Crystal record: CuAlSSe (R3m)

The starting structure is that of ZnSe (F-43m), with half of the Se replaced by S and Zn replaced by equal parts of Cu and Al in one ordered arrangement.

How was it computed?
Structure relaxed by PBE in a DFT program. Also run on that structure: the hybrid HSE06+D4. Relaxed separately: the machine-learned potential PET-MAD-S 1.6 and r2SCAN.

Computing times, on virtual CPUs of a shared Intel Xeon (Granite Rapids) server
Method | k-points | One run
PBE | 10×10×10 | 60 s on 1 CPU
r2SCAN | 10×10×10 | 85 s on 1 CPU
HSE06+D4 | 5×5×5 | 2.6 min on 1 CPU
PET-MAD-S 1.6 | n/a | under 1 s on 1 CPU
One run is the wall time to compute the 4-atom cell from scratch, at fixed geometry with those k-points, plus any analysis of its bands, orbitals and charges, which differs between methods.

The formation energy's elemental references include the S8 molecule.

Where are the atoms?
data_CuAlSSe
_symmetry_space_group_name_H-M 'R3m'
_symmetry_Int_Tables_number 160
_cell_length_a 3.882
_cell_length_b 3.882
_cell_length_c 19.269
_cell_angle_alpha 90
_cell_angle_beta 90
_cell_angle_gamma 120
loop_
_atom_site_label
_atom_site_fract_x
_atom_site_fract_y
_atom_site_fract_z
Al1 0 0 0.9835
S1 0 0 0.8695
Cu1 0 0 0.5234
Se1 0 0 0.3736

Al has 1 S at 2.20 and 3 Se at 2.49 Å; Cu has 3 S at 2.25 and 1 Se at 2.89 Å.

What does the calculation predict?
Property | PBE | HSE06+D4 | PET-MAD-S 1.6 | r2SCAN
Band gap (eV) | 0.13 | 1.17 | n/a | 0.52
Formation energy (eV/atom) | −0.657 | n/a | −0.800 | −0.791
Volume per atom (Å³) | 20.96 | n/a | 20.07 | 20.21
Bulk modulus (GPa) | 35 | n/a | 60 | n/a
Harmonic-mean hole mass (m_e) | n/a | n/a | n/a | 0.44
Shear modulus (GPa) | 22 | n/a | 29 | n/a
Highest TO phonon at Γ (cm⁻¹) | 505 | n/a | 520 | 530

The PBE gap is so narrow that the bands may be crossed or inverted.

What is known of its stability?
At 0 K, PBE finds no imaginary vibration at the zone centre.